Relaxed structures: AgCu4Al5

In AgCu4Al5, every Ag atom was replaced by Ni, Pt or Au. Each began in the structure of AgCu4Al5, and the atoms and the lattice relaxed within its symmetry.

NiCu4Al5 (C2/m), held on the lattice of AgCu4Al5, relaxed in PBE (VASP):
{"group": "C2/m", "cell": {"a": 12.35, "b": 4.114, "c": 7.103, "beta": 124.27}, "sites": [["Al", "2d", 0, 0.5, 0.5], ["Al", "4i", 0.1174, 0.5, 0.0089], ["Al", "4i", 0.1456, 0, 0.4417], ["Cu", "4i", 0.1148, 0, 0.7814], ["Cu", "4i", 0.241, 0.5, 0.7567], ["Ni", "2a", 0, 0, 0]]}
